Relaxed structures: HfSe2

The amount of In in HfSe2 was varied, by putting it in place of one Hf atom in cells of 54, 27 and 12 atoms. In each cell the atoms and the lattice relaxed.

HfSe2 (P-3m1), relaxed in HSE06+D3(BJ) (our DFT code):
{"group": "P-3m1", "cell": {"a": 3.712, "c": 5.974}, "sites": [["Hf", "1a", 0, 0, 0], ["Se", "2d", "1/3", "2/3", 0.738]]}

HfSe2 (P-3m1), relaxed in optB88-vdW (CP2K):
{"group": "P-3m1", "cell": {"a": 3.758, "c": 6.221}, "sites": [["Hf", "1a", 0, 0, 0], ["Se", "2d", "1/3", "2/3", 0.7467]]}

In substituting for Hf in HfSe2 (P-3m1), 5.56% In, relaxed in r2SCAN+D3(BJ) (our DFT code):
{"group": "R-3m", "cell": {"a": 11.273, "c": 37.101}, "sites": [["Hf", "3b", 0, 0, 0.5], ["Hf", "6c", 0, 0, 0.1666], ["Hf", "6c", 0, 0, 0.3334], ["Hf", "18f", 0, 0.3319, 0], ["Hf", "18g", 0, 0.3333, 0.5], ["In", "3a", 0, 0, 0], ["Se", "18h", 0.1037, 0.5518, 0.7094], ["Se", "18h", 0.111, 0.222, 0.7088], ["Se", "18h", 0.111, 0.222, 0.3751], ["Se", "18h", 0.1111, 0.5555, 0.5419], ["Se", "18h", 0.1111, 0.2222, 0.2085], ["Se", "18h", 0.1111, 0.5556, 0.2085]]}

In substituting for Hf in HfSe2 (P-3m1), 5.56% In, relaxed in rVV10 (our DFT code):
{"group": "R-3m", "cell": {"a": 11.415, "c": 37.07}, "sites": [["Hf", "3b", 0, 0, 0.5], ["Hf", "6c", 0, 0, 0.1666], ["Hf", "6c", 0, 0, 0.3332], ["Hf", "18f", 0, 0.3322, 0], ["Hf", "18g", 0, 0.3334, 0.5], ["In", "3a", 0, 0, 0], ["Se", "18h", 0.1021, 0.5511, 0.7104], ["Se", "18h", 0.1109, 0.2218, 0.3759], ["Se", "18h", 0.1111, 0.2221, 0.7097], ["Se", "18h", 0.1111, 0.5555, 0.2094], ["Se", "18h", 0.1111, 0.5555, 0.5427], ["Se", "18h", 0.1111, 0.2222, 0.2094]]}

In substituting for Hf in HfSe2 (P-3m1), 5.56% In, relaxed in r2SCAN+rVV10 (our DFT code):
{"group": "R-3m", "cell": {"a": 11.275, "c": 37.101}, "sites": [["Hf", "3b", 0, 0, 0.5], ["Hf", "6c", 0, 0, 0.1666], ["Hf", "6c", 0, 0, 0.3334], ["Hf", "18f", 0, 0.3319, 0], ["Hf", "18g", 0, 0.3333, 0.5], ["In", "3a", 0, 0, 0], ["Se", "18h", 0.1037, 0.5518, 0.7095], ["Se", "18h", 0.111, 0.222, 0.3751], ["Se", "18h", 0.111, 0.222, 0.7089], ["Se", "18h", 0.1111, 0.5555, 0.5419], ["Se", "18h", 0.1111, 0.5556, 0.2086], ["Se", "18h", 0.1111, 0.2222, 0.2086]]}

In substituting for Hf in HfSe2 (P-3m1), 5.56% In, relaxed in HSE06+D3(BJ) (our DFT code):
{"group": "R-3m", "cell": {"a": 11.137, "c": 35.77}, "sites": [["Hf", "3b", 0, 0, 0.5], ["Hf", "6c", 0, 0, 0.1666], ["Hf", "6c", 0, 0, 0.3334], ["Hf", "18f", 0, 0.3318, 0], ["Hf", "18g", 0, 0.3333, 0.5], ["In", "3a", 0, 0, 0], ["Se", "18h", 0.1041, 0.5521, 0.7112], ["Se", "18h", 0.111, 0.2221, 0.7107], ["Se", "18h", 0.1111, 0.2221, 0.377], ["Se", "18h", 0.1111, 0.5555, 0.5438], ["Se", "18h", 0.1111, 0.2222, 0.5438], ["Se", "18h", 0.1111, 0.2222, 0.2105]]}

In substituting for Hf in HfSe2 (P-3m1), 5.56% In, relaxed in optB88-vdW (CP2K):
{"group": "R-3m", "cell": {"a": 11.307, "c": 37.201}, "sites": [["Hf", "3b", 0, 0, 0.5], ["Hf", "6c", 0, 0, 0.1666], ["Hf", "6c", 0, 0, 0.3332], ["Hf", "18f", 0, 0.3321, 0], ["Hf", "18g", 0, 0.3333, 0.5], ["In", "3a", 0, 0, 0], ["Se", "18h", 0.1011, 0.5506, 0.71], ["Se", "18h", 0.1109, 0.2218, 0.3754], ["Se", "18h", 0.1111, 0.2221, 0.7092], ["Se", "18h", 0.1111, 0.5555, 0.8756], ["Se", "18h", 0.1111, 0.5556, 0.5422], ["Se", "18h", 0.1111, 0.2222, 0.5422]]}

In substituting for Hf in HfSe2 (P-3m1), 11.1% In, relaxed in r2SCAN+D3(BJ) (our DFT code):
{"group": "R-3m", "cell": {"a": 11.299, "c": 18.439}, "sites": [["Hf", "6c", 0, 0, 0.333], ["Hf", "18f", 0, 0.332, 0], ["In", "3a", 0, 0, 0], ["Se", "18h", 0.1036, 0.5518, 0.7523], ["Se", "18h", 0.1108, 0.2217, 0.4168], ["Se", "18h", 0.1111, 0.5555, 0.4178]]}

In substituting for Hf in HfSe2 (P-3m1), 11.1% In, relaxed in rVV10 (our DFT code):
{"group": "R-3m", "cell": {"a": 11.446, "c": 18.452}, "sites": [["Hf", "6c", 0, 0, 0.3327], ["Hf", "18f", 0, 0.3323, 0], ["In", "3a", 0, 0, 0], ["Se", "18h", 0.102, 0.551, 0.754], ["Se", "18h", 0.1107, 0.2215, 0.4183], ["Se", "18h", 0.111, 0.5555, 0.4194]]}

In substituting for Hf in HfSe2 (P-3m1), 11.1% In, relaxed in r2SCAN+rVV10 (our DFT code):
{"group": "R-3m", "cell": {"a": 11.3, "c": 18.441}, "sites": [["Hf", "6c", 0, 0, 0.3329], ["Hf", "18f", 0, 0.332, 0], ["In", "3a", 0, 0, 0], ["Se", "18h", 0.1036, 0.5518, 0.7524], ["Se", "18h", 0.1108, 0.2217, 0.4169], ["Se", "18h", 0.111, 0.5555, 0.4179]]}

In substituting for Hf in HfSe2 (P-3m1), 11.1% In, relaxed in optB88-vdW (CP2K):
{"group": "R-3m", "cell": {"a": 11.335, "c": 18.547}, "sites": [["Hf", "6c", 0, 0, 0.3332], ["Hf", "18f", 0, 0.3319, 0], ["In", "3a", 0, 0, 0], ["Se", "18h", 0.1012, 0.5506, 0.7534], ["Se", "18h", 0.1109, 0.2217, 0.4173], ["Se", "18h", 0.1111, 0.5555, 0.4184]]}

In substituting for Hf in HfSe2 (P-3m1), 25% In, relaxed in r2SCAN+D3(BJ) (our DFT code):
{"group": "C2/m", "cell": {"a": 12.212, "b": 7.558, "c": 8.936, "beta": 132.74}, "sites": [["Hf", "2b", 0, 0.5, 0], ["Hf", "4f", 0.25, 0.25, 0.5], ["In", "2a", 0, 0, 0], ["Se", "4i", 0.2005, 0.5, 0.6577], ["Se", "4i", 0.2068, 0, 0.6682], ["Se", "8j", 0.0416, 0.2571, 0.8269]]}

In substituting for Hf in HfSe2 (P-3m1), 25% In, relaxed in rVV10 (our DFT code):
{"group": "C2/m", "cell": {"a": 12.223, "b": 7.669, "c": 9.011, "beta": 132.35}, "sites": [["Hf", "2b", 0, 0.5, 0], ["Hf", "4f", 0.25, 0.25, 0.5], ["In", "2a", 0, 0, 0], ["Se", "4i", 0.1967, 0.5, 0.6554], ["Se", "4i", 0.2047, 0, 0.6682], ["Se", "8j", 0.0435, 0.2587, 0.8257]]}

In substituting for Hf in HfSe2 (P-3m1), 25% In, relaxed in LDA (GPAW):
{"group": "C2/m", "cell": {"a": 11.819, "b": 7.393, "c": 8.693, "beta": 132.32}, "sites": [["Hf", "2b", 0, 0.5, 0], ["Hf", "4f", 0.25, 0.25, 0.5], ["In", "2a", 0, 0, 0], ["Se", "4i", 0.194, 0.5, 0.6565], ["Se", "4i", 0.2021, 0, 0.669], ["Se", "8j", 0.0462, 0.258, 0.8253]]}

In substituting for Hf in HfSe2 (P-3m1), 25% In, relaxed in r2SCAN+rVV10 (our DFT code):
{"group": "C2/m", "cell": {"a": 12.213, "b": 7.558, "c": 8.934, "beta": 132.73}, "sites": [["Hf", "2b", 0, 0.5, 0], ["Hf", "4f", 0.25, 0.25, 0.5], ["In", "2a", 0, 0, 0], ["Se", "4i", 0.2004, 0.5, 0.6578], ["Se", "4i", 0.2067, 0, 0.6683], ["Se", "8j", 0.0416, 0.2572, 0.8267]]}

In substituting for Hf in HfSe2 (P-3m1), 25% In, relaxed in HSE06+D3(BJ) (our DFT code):
{"group": "C2/m", "cell": {"a": 11.727, "b": 7.47, "c": 8.705, "beta": 131.88}, "sites": [["Hf", "2b", 0, 0.5, 0], ["Hf", "4f", 0.25, 0.25, 0.5], ["In", "2a", 0, 0, 0], ["Se", "4i", 0.195, 0.5, 0.6591], ["Se", "4i", 0.201, 0, 0.6685], ["Se", "8j", 0.0474, 0.2567, 0.8265]]}

In substituting for Hf in HfSe2 (P-3m1), 25% In, relaxed in optB88-vdW (CP2K):
{"group": "C2/m", "cell": {"a": 12.297, "b": 7.604, "c": 9.014, "beta": 132.95}, "sites": [["Hf", "2b", 0, 0.5, 0], ["Hf", "4f", 0.25, 0.25, 0.5], ["In", "2a", 0, 0, 0], ["Se", "4i", 0.1969, 0.5, 0.6531], ["Se", "4i", 0.2056, 0, 0.6669], ["Se", "8j", 0.0425, 0.2597, 0.8263]]}
